Relaxed structures: YCu2Si2

In YCu2Si2, every Cu atom was replaced by Ni, Ag, Pt or Au. Each began in the structure of YCu2Si2, and the atoms and the lattice relaxed within its symmetry.

YCu2Si2 (I4/mmm), relaxed in LDA (VASP):
{"group": "I4/mmm", "cell": {"a": 3.899, "c": 9.815}, "sites": [["Cu", "4d", 0, 0.5, 0.25], ["Si", "4e", 0, 0, 0.3814], ["Y", "2a", 0, 0, 0]]}

YCu2Si2 (I4/mmm), relaxed in BEEF-vdW (VASP):
{"group": "I4/mmm", "cell": {"a": 3.979, "c": 10.045}, "sites": [["Cu", "4d", 0, 0.5, 0.25], ["Si", "4e", 0, 0, 0.3837], ["Y", "2a", 0, 0, 0]]}

YCu2Si2 (I4/mmm), relaxed in r2SCAN+rVV10 (our DFT code):
{"group": "I4/mmm", "cell": {"a": 3.949, "c": 9.904}, "sites": [["Cu", "4d", 0, 0.5, 0.25], ["Si", "4e", 0, 0, 0.3817], ["Y", "2a", 0, 0, 0]]}

YCu2Si2 (I4/mmm), relaxed in HSE06 (our DFT code):
{"group": "I4/mmm", "cell": {"a": 3.966, "c": 10.002}, "sites": [["Cu", "4d", 0, 0.5, 0.25], ["Si", "4e", 0, 0, 0.3834], ["Y", "2a", 0, 0, 0]]}

YCu2Si2 (I4/mmm), relaxed in HISS (our DFT code):
{"group": "I4/mmm", "cell": {"a": 3.957, "c": 9.972}, "sites": [["Cu", "4d", 0, 0.5, 0.25], ["Si", "4e", 0, 0, 0.3836], ["Y", "2a", 0, 0, 0]]}

YNi2Si2 (I4/mmm), relaxed in r2SCAN (our DFT code):
{"group": "I4/mmm", "cell": {"a": 3.949, "c": 9.488}, "sites": [["Ni", "4d", 0, 0.5, 0.25], ["Si", "4e", 0, 0, 0.3718], ["Y", "2a", 0, 0, 0]]}

YNi2Si2 (I4/mmm), relaxed in BEEF-vdW (VASP):
{"group": "I4/mmm", "cell": {"a": 3.973, "c": 9.543}, "sites": [["Ni", "4d", 0, 0.5, 0.25], ["Si", "4e", 0, 0, 0.3742], ["Y", "2a", 0, 0, 0]]}

YNi2Si2 (I4/mmm), relaxed in r2SCAN+rVV10 (our DFT code):
{"group": "I4/mmm", "cell": {"a": 3.938, "c": 9.468}, "sites": [["Ni", "4d", 0, 0.5, 0.25], ["Si", "4e", 0, 0, 0.3719], ["Y", "2a", 0, 0, 0]]}

YNi2Si2 (I4/mmm), relaxed in HSE06 (our DFT code):
{"group": "I4/mmm", "cell": {"a": 3.967, "c": 9.375}, "sites": [["Ni", "4d", 0, 0.5, 0.25], ["Si", "4e", 0, 0, 0.3705], ["Y", "2a", 0, 0, 0]]}

YNi2Si2 (I4/mmm), relaxed in HISS (our DFT code):
{"group": "I4/mmm", "cell": {"a": 3.96, "c": 9.309}, "sites": [["Ni", "4d", 0, 0.5, 0.25], ["Si", "4e", 0, 0, 0.3698], ["Y", "2a", 0, 0, 0]]}

YAg2Si2 (I4/mmm), relaxed in LDA (VASP):
{"group": "I4/mmm", "cell": {"a": 4.07, "c": 10.532}, "sites": [["Ag", "4d", 0, 0.5, 0.25], ["Si", "4e", 0, 0, 0.3922], ["Y", "2a", 0, 0, 0]]}

YAg2Si2 (I4/mmm), relaxed in BEEF-vdW (VASP):
{"group": "I4/mmm", "cell": {"a": 4.154, "c": 10.897}, "sites": [["Ag", "4d", 0, 0.5, 0.25], ["Si", "4e", 0, 0, 0.3954], ["Y", "2a", 0, 0, 0]]}

YAg2Si2 (I4/mmm), relaxed in HISS (our DFT code):
{"group": "I4/mmm", "cell": {"a": 4.126, "c": 10.777}, "sites": [["Ag", "4d", 0, 0.5, 0.25], ["Si", "4e", 0, 0, 0.3948], ["Y", "2a", 0, 0, 0]]}

YPt2Si2 (I4/mmm), unstable to distortion according to a learned potential, relaxed in r2SCAN (our DFT code):
{"group": "I4/mmm", "cell": {"a": 4.179, "c": 9.802}, "sites": [["Pt", "4d", 0, 0.5, 0.25], ["Si", "4e", 0, 0, 0.3809], ["Y", "2a", 0, 0, 0]]}

YPt2Si2 (I4/mmm), unstable to distortion according to a learned potential, relaxed in LDA (VASP):
{"group": "I4/mmm", "cell": {"a": 4.099, "c": 9.846}, "sites": [["Pt", "4d", 0, 0.5, 0.25], ["Si", "4e", 0, 0, 0.3834], ["Y", "2a", 0, 0, 0]]}

YPt2Si2 (I4/mmm), unstable to distortion according to a learned potential, relaxed in BEEF-vdW (VASP):
{"group": "I4/mmm", "cell": {"a": 4.197, "c": 9.881}, "sites": [["Pt", "4d", 0, 0.5, 0.25], ["Si", "4e", 0, 0, 0.3828], ["Y", "2a", 0, 0, 0]]}

YPt2Si2 (I4/mmm), unstable to distortion according to a learned potential, relaxed in r2SCAN+rVV10 (our DFT code):
{"group": "I4/mmm", "cell": {"a": 4.159, "c": 9.807}, "sites": [["Pt", "4d", 0, 0.5, 0.25], ["Si", "4e", 0, 0, 0.3815], ["Y", "2a", 0, 0, 0]]}

YPt2Si2 (I4/mmm), unstable to distortion according to a learned potential, relaxed in HSE06 (our DFT code):
{"group": "I4/mmm", "cell": {"a": 4.173, "c": 9.783}, "sites": [["Pt", "4d", 0, 0.5, 0.25], ["Si", "4e", 0, 0, 0.3809], ["Y", "2a", 0, 0, 0]]}

YPt2Si2 (I4/mmm), unstable to distortion according to a learned potential, relaxed in HISS (our DFT code):
{"group": "I4/mmm", "cell": {"a": 4.159, "c": 9.763}, "sites": [["Pt", "4d", 0, 0.5, 0.25], ["Si", "4e", 0, 0, 0.3811], ["Y", "2a", 0, 0, 0]]}

YAu2Si2 (I4/mmm), relaxed in BEEF-vdW (VASP):
{"group": "I4/mmm", "cell": {"a": 4.266, "c": 10.335}, "sites": [["Au", "4d", 0, 0.5, 0.25], ["Si", "4e", 0, 0, 0.3895], ["Y", "2a", 0, 0, 0]]}

YAu2Si2 (I4/mmm), relaxed in r2SCAN+rVV10 (our DFT code):
{"group": "I4/mmm", "cell": {"a": 4.23, "c": 10.16}, "sites": [["Au", "4d", 0, 0.5, 0.25], ["Si", "4e", 0, 0, 0.3877], ["Y", "2a", 0, 0, 0]]}

YAu2Si2 (I4/mmm), relaxed in HISS (our DFT code):
{"group": "I4/mmm", "cell": {"a": 4.227, "c": 10.183}, "sites": [["Au", "4d", 0, 0.5, 0.25], ["Si", "4e", 0, 0, 0.3883], ["Y", "2a", 0, 0, 0]]}

YAu2Si2 (I4/mmm), held on the lattice of YCu2Si2, relaxed in r2SCAN (our DFT code):
{"group": "I4/mmm", "cell": {"a": 3.961, "c": 9.931}, "sites": [["Au", "4d", 0, 0.5, 0.25], ["Si", "4e", 0, 0, 0.3916], ["Y", "2a", 0, 0, 0]]}

YAu2Si2 (I4/mmm), held on the lattice of YCu2Si2, relaxed in PBEsol (our DFT code):
{"group": "I4/mmm", "cell": {"a": 3.928, "c": 9.886}, "sites": [["Au", "4d", 0, 0.5, 0.25], ["Si", "4e", 0, 0, 0.3916], ["Y", "2a", 0, 0, 0]]}

YAu2Si2 (I4/mmm), held on the lattice of YCu2Si2, relaxed in LDA (VASP):
{"group": "I4/mmm", "cell": {"a": 3.899, "c": 9.815}, "sites": [["Au", "4d", 0, 0.5, 0.25], ["Si", "4e", 0, 0, 0.3918], ["Y", "2a", 0, 0, 0]]}

YAu2Si2 (I4/mmm), held on the lattice of YCu2Si2, relaxed in BEEF-vdW (VASP):
{"group": "I4/mmm", "cell": {"a": 3.979, "c": 10.044}, "sites": [["Au", "4d", 0, 0.5, 0.25], ["Si", "4e", 0, 0, 0.3928], ["Y", "2a", 0, 0, 0]]}

YAu2Si2 (I4/mmm), held on the lattice of YCu2Si2, relaxed in r2SCAN+rVV10 (our DFT code):
{"group": "I4/mmm", "cell": {"a": 3.949, "c": 9.904}, "sites": [["Au", "4d", 0, 0.5, 0.25], ["Si", "4e", 0, 0, 0.3916], ["Y", "2a", 0, 0, 0]]}

YAu2Si2 (I4/mmm), held on the lattice of YCu2Si2, relaxed in HSE06 (our DFT code):
{"group": "I4/mmm", "cell": {"a": 3.966, "c": 10.002}, "sites": [["Au", "4d", 0, 0.5, 0.25], ["Si", "4e", 0, 0, 0.3919], ["Y", "2a", 0, 0, 0]]}

YAu2Si2 (I4/mmm), held on the lattice of YCu2Si2, relaxed in HISS (our DFT code):
{"group": "I4/mmm", "cell": {"a": 3.958, "c": 9.971}, "sites": [["Au", "4d", 0, 0.5, 0.25], ["Si", "4e", 0, 0, 0.3919], ["Y", "2a", 0, 0, 0]]}
